Relaxed structures: CdAs2

One point defect at a time was put into CdAs2: Cd vacancy; As-on-Cd antisite. The perfect cell has 24 atoms. Its lattice was held, and the atoms relaxed.

A neutral Cd vacancy in CdAs2 (I4122), 24-atom cell, relaxed in PBEsol (VASP):
{"group": "I222", "cell": {"a": 9.348, "b": 11.254, "c": 11.254}, "sites": [["As", "8k", 0.0627, 0.4036, 0.1585], ["As", "8k", 0.0644, 0.0949, 0.3452], ["As", "8k", 0.1833, 0.4029, 0.3512], ["As", "8k", 0.1912, 0.0931, 0.1526], ["Cd", "2a", 0, 0, 0], ["Cd", "4f", 0.2478, 0.5, 0], ["Cd", "8k", 0.1274, 0.2457, 0.75]]}

A neutral As-on-Cd antisite in CdAs2 (I4122), 24-atom cell, spin-polarized, relaxed in PBEsol (VASP):
{"group": "I222", "cell": {"a": 9.348, "b": 11.254, "c": 11.254}, "sites": [["As", "2b", 0, 0.5, 0.5], ["As", "8k", 0.0612, 0.4044, 0.1573], ["As", "8k", 0.0619, 0.096, 0.348], ["As", "8k", 0.1842, 0.0999, 0.1541], ["As", "8k", 0.1904, 0.4082, 0.3477], ["Cd", "2a", 0, 0, 0], ["Cd", "4f", 0.248, 0.5, 0], ["Cd", "8k", 0.1243, 0.2492, 0.7471]]}
